Relaxed structures: SnPt4S3Se7

In SnPt4S3Se7, every Pt atom was replaced by Mo or W. Each began in the structure of SnPt4S3Se7, and the atoms and the lattice relaxed within its symmetry.

SnPt4S3Se7 (P3m1), relaxed in vdW-DF3-opt2 (Quantum ESPRESSO):
{"group": "P3m1", "cell": {"a": 3.726, "c": 25.849}, "sites": [["Pt", "1a", 0, 0, 0.1829], ["Pt", "1a", 0, 0, 0.616], ["Pt", "1a", 0, 0, 0.8134], ["Pt", "1a", 0, 0, 0.998], ["S", "1b", "1/3", "2/3", 0.0433], ["S", "1b", "1/3", "2/3", 0.2283], ["S", "1b", "1/3", "2/3", 0.8587], ["Se", "1b", "1/3", "2/3", 0.4579], ["Se", "1b", "1/3", "2/3", 0.6664], ["Se", "1c", "2/3", "1/3", 0.1334], ["Se", "1c", "2/3", "1/3", 0.3311], ["Se", "1c", "2/3", "1/3", 0.565], ["Se", "1c", "2/3", "1/3", 0.7634], ["Se", "1c", "2/3", "1/3", 0.9482], ["Sn", "1a", 0, 0, 0.3941]]}

SnPt4S3Se7 (P3m1), relaxed in vdW-DF-cx (VASP):
{"group": "P3m1", "cell": {"a": 3.721, "c": 25.418}, "sites": [["Pt", "1a", 0, 0, 0.1819], ["Pt", "1a", 0, 0, 0.6174], ["Pt", "1a", 0, 0, 0.8133], ["Pt", "1a", 0, 0, 0.9974], ["S", "1b", "1/3", "2/3", 0.0431], ["S", "1b", "1/3", "2/3", 0.2277], ["S", "1b", "1/3", "2/3", 0.8591], ["Se", "1b", "1/3", "2/3", 0.4597], ["Se", "1b", "1/3", "2/3", 0.6686], ["Se", "1c", "2/3", "1/3", 0.1316], ["Se", "1c", "2/3", "1/3", 0.3308], ["Se", "1c", "2/3", "1/3", 0.5654], ["Se", "1c", "2/3", "1/3", 0.7624], ["Se", "1c", "2/3", "1/3", 0.9467], ["Sn", "1a", 0, 0, 0.3948]]}

SnPt4S3Se7 (P3m1), relaxed in LDA (SIESTA) (doubtful: it relaxed to a cell whose proportions differ from the given one's by over 8%):
{"group": "P3m1", "cell": {"a": 3.709, "c": 25.009}, "sites": [["Pt", "1a", 0, 0, 0.0001], ["Pt", "1a", 0, 0, 0.1836], ["Pt", "1a", 0, 0, 0.615], ["Pt", "1a", 0, 0, 0.8167], ["S", "1b", "1/3", "2/3", 0.0454], ["S", "1b", "1/3", "2/3", 0.2292], ["S", "1b", "1/3", "2/3", 0.8623], ["Se", "1b", "1/3", "2/3", 0.4578], ["Se", "1b", "1/3", "2/3", 0.6677], ["Se", "1c", "2/3", "1/3", 0.1312], ["Se", "1c", "2/3", "1/3", 0.3263], ["Se", "1c", "2/3", "1/3", 0.5616], ["Se", "1c", "2/3", "1/3", 0.764], ["Se", "1c", "2/3", "1/3", 0.9474], ["Sn", "1a", 0, 0, 0.3917]]}

SnMo4S3Se7 (P3m1), unstable to distortion according to a learned potential, relaxed in rVV10 (our DFT code):
{"group": "P3m1", "cell": {"a": 3.485, "c": 30.569}, "sites": [["Mo", "1a", 0, 0, 0.0027], ["Mo", "1a", 0, 0, 0.1961], ["Mo", "1a", 0, 0, 0.6047], ["Mo", "1a", 0, 0, 0.8095], ["S", "1b", "1/3", "2/3", 0.0495], ["S", "1b", "1/3", "2/3", 0.2429], ["S", "1b", "1/3", "2/3", 0.8562], ["Se", "1b", "1/3", "2/3", 0.4525], ["Se", "1b", "1/3", "2/3", 0.6586], ["Se", "1c", "2/3", "1/3", 0.1414], ["Se", "1c", "2/3", "1/3", 0.3374], ["Se", "1c", "2/3", "1/3", 0.5507], ["Se", "1c", "2/3", "1/3", 0.7549], ["Se", "1c", "2/3", "1/3", 0.948], ["Sn", "1a", 0, 0, 0.3948]]}

SnMo4S3Se7 (P3m1), unstable to distortion according to a learned potential, relaxed in LDA (SIESTA):
{"group": "P3m1", "cell": {"a": 3.371, "c": 29.929}, "sites": [["Mo", "1a", 0, 0, 0.0032], ["Mo", "1a", 0, 0, 0.1947], ["Mo", "1a", 0, 0, 0.6056], ["Mo", "1a", 0, 0, 0.8115], ["S", "1b", "1/3", "2/3", 0.051], ["S", "1b", "1/3", "2/3", 0.2426], ["S", "1b", "1/3", "2/3", 0.8593], ["Se", "1b", "1/3", "2/3", 0.4534], ["Se", "1b", "1/3", "2/3", 0.661], ["Se", "1c", "2/3", "1/3", 0.1385], ["Se", "1c", "2/3", "1/3", 0.3337], ["Se", "1c", "2/3", "1/3", 0.55], ["Se", "1c", "2/3", "1/3", 0.7552], ["Se", "1c", "2/3", "1/3", 0.9469], ["Sn", "1a", 0, 0, 0.3934]]}

SnW4S3Se7 (P3m1), unstable to distortion according to a learned potential, relaxed in rVV10 (our DFT code):
{"group": "P3m1", "cell": {"a": 3.488, "c": 30.803}, "sites": [["S", "1b", "1/3", "2/3", 0.049], ["S", "1b", "1/3", "2/3", 0.2425], ["S", "1b", "1/3", "2/3", 0.8556], ["Se", "1b", "1/3", "2/3", 0.4523], ["Se", "1b", "1/3", "2/3", 0.6578], ["Se", "1c", "2/3", "1/3", 0.1422], ["Se", "1c", "2/3", "1/3", 0.3382], ["Se", "1c", "2/3", "1/3", 0.551], ["Se", "1c", "2/3", "1/3", 0.7553], ["Se", "1c", "2/3", "1/3", 0.9486], ["Sn", "1a", 0, 0, 0.3951], ["W", "1a", 0, 0, 0.0026], ["W", "1a", 0, 0, 0.1962], ["W", "1a", 0, 0, 0.6044], ["W", "1a", 0, 0, 0.8093]]}

SnW4S3Se7 (P3m1), unstable to distortion according to a learned potential, relaxed in vdW-DF3-opt2 (Quantum ESPRESSO):
{"group": "P3m1", "cell": {"a": 3.415, "c": 30.549}, "sites": [["S", "1b", "1/3", "2/3", 0.0497], ["S", "1b", "1/3", "2/3", 0.243], ["S", "1b", "1/3", "2/3", 0.8566], ["Se", "1b", "1/3", "2/3", 0.4521], ["Se", "1b", "1/3", "2/3", 0.6579], ["Se", "1c", "2/3", "1/3", 0.1417], ["Se", "1c", "2/3", "1/3", 0.3376], ["Se", "1c", "2/3", "1/3", 0.5508], ["Se", "1c", "2/3", "1/3", 0.7553], ["Se", "1c", "2/3", "1/3", 0.9484], ["Sn", "1a", 0, 0, 0.3948], ["W", "1a", 0, 0, 0.0025], ["W", "1a", 0, 0, 0.1958], ["W", "1a", 0, 0, 0.6044], ["W", "1a", 0, 0, 0.8094]]}

SnW4S3Se7 (P3m1), unstable to distortion according to a learned potential, relaxed in vdW-DF-cx (VASP):
{"group": "P3m1", "cell": {"a": 3.381, "c": 30.638}, "sites": [["S", "1b", "1/3", "2/3", 0.0498], ["S", "1b", "1/3", "2/3", 0.2432], ["S", "1b", "1/3", "2/3", 0.8569], ["Se", "1b", "1/3", "2/3", 0.4532], ["Se", "1b", "1/3", "2/3", 0.6585], ["Se", "1c", "2/3", "1/3", 0.1411], ["Se", "1c", "2/3", "1/3", 0.3373], ["Se", "1c", "2/3", "1/3", 0.5504], ["Se", "1c", "2/3", "1/3", 0.7548], ["Se", "1c", "2/3", "1/3", 0.9478], ["Sn", "1a", 0, 0, 0.3951], ["W", "1a", 0, 0, 0.0024], ["W", "1a", 0, 0, 0.1957], ["W", "1a", 0, 0, 0.6045], ["W", "1a", 0, 0, 0.8094]]}

SnW4S3Se7 (P3m1), unstable to distortion according to a learned potential, relaxed in LDA (SIESTA):
{"group": "P3m1", "cell": {"a": 3.376, "c": 30.114}, "sites": [["S", "1b", "1/3", "2/3", 0.0504], ["S", "1b", "1/3", "2/3", 0.2426], ["S", "1b", "1/3", "2/3", 0.8581], ["Se", "1b", "1/3", "2/3", 0.4534], ["Se", "1b", "1/3", "2/3", 0.6604], ["Se", "1c", "2/3", "1/3", 0.1394], ["Se", "1c", "2/3", "1/3", 0.3348], ["Se", "1c", "2/3", "1/3", 0.5501], ["Se", "1c", "2/3", "1/3", 0.755], ["Se", "1c", "2/3", "1/3", 0.9473], ["Sn", "1a", 0, 0, 0.394], ["W", "1a", 0, 0, 0.0031], ["W", "1a", 0, 0, 0.1953], ["W", "1a", 0, 0, 0.6053], ["W", "1a", 0, 0, 0.8108]]}

SnW4S3Se7 (P3m1), held on the lattice of SnPt4S3Se7, relaxed in r2SCAN+rVV10 (our DFT code):
{"group": "P3m1", "cell": {"a": 3.691, "c": 27.119}, "sites": [["S", "1b", "1/3", "2/3", 0.0488], ["S", "1b", "1/3", "2/3", 0.2424], ["S", "1b", "1/3", "2/3", 0.855], ["Se", "1b", "1/3", "2/3", 0.4549], ["Se", "1b", "1/3", "2/3", 0.6595], ["Se", "1c", "2/3", "1/3", 0.141], ["Se", "1c", "2/3", "1/3", 0.337], ["Se", "1c", "2/3", "1/3", 0.5514], ["Se", "1c", "2/3", "1/3", 0.7537], ["Se", "1c", "2/3", "1/3", 0.9473], ["Sn", "1a", 0, 0, 0.3957], ["W", "1a", 0, 0, 0.0025], ["W", "1a", 0, 0, 0.1963], ["W", "1a", 0, 0, 0.6054], ["W", "1a", 0, 0, 0.809]]}

SnW4S3Se7 (P3m1), held on the lattice of SnPt4S3Se7, relaxed in rVV10 (our DFT code):
{"group": "P3m1", "cell": {"a": 3.781, "c": 26.513}, "sites": [["S", "1b", "1/3", "2/3", 0.0495], ["S", "1b", "1/3", "2/3", 0.2431], ["S", "1b", "1/3", "2/3", 0.8556], ["Se", "1b", "1/3", "2/3", 0.4568], ["Se", "1b", "1/3", "2/3", 0.6603], ["Se", "1c", "2/3", "1/3", 0.1403], ["Se", "1c", "2/3", "1/3", 0.3348], ["Se", "1c", "2/3", "1/3", 0.5499], ["Se", "1c", "2/3", "1/3", 0.753], ["Se", "1c", "2/3", "1/3", 0.9466], ["Sn", "1a", 0, 0, 0.3954], ["W", "1a", 0, 0, 0.0031], ["W", "1a", 0, 0, 0.1969], ["W", "1a", 0, 0, 0.6051], ["W", "1a", 0, 0, 0.8096]]}

SnW4S3Se7 (P3m1), held on the lattice of SnPt4S3Se7, relaxed in LDA (SIESTA) (doubtful: it relaxed to a cell whose proportions differ from the given one's by over 8%):
{"group": "P3m1", "cell": {"a": 3.709, "c": 25.006}, "sites": [["S", "1b", "1/3", "2/3", 0.0509], ["S", "1b", "1/3", "2/3", 0.2432], ["S", "1b", "1/3", "2/3", 0.8583], ["Se", "1b", "1/3", "2/3", 0.4572], ["Se", "1b", "1/3", "2/3", 0.6627], ["Se", "1c", "2/3", "1/3", 0.1379], ["Se", "1c", "2/3", "1/3", 0.3304], ["Se", "1c", "2/3", "1/3", 0.5479], ["Se", "1c", "2/3", "1/3", 0.7531], ["Se", "1c", "2/3", "1/3", 0.9453], ["Sn", "1a", 0, 0, 0.3936], ["W", "1a", 0, 0, 0.0046], ["W", "1a", 0, 0, 0.1972], ["W", "1a", 0, 0, 0.6053], ["W", "1a", 0, 0, 0.8124]]}
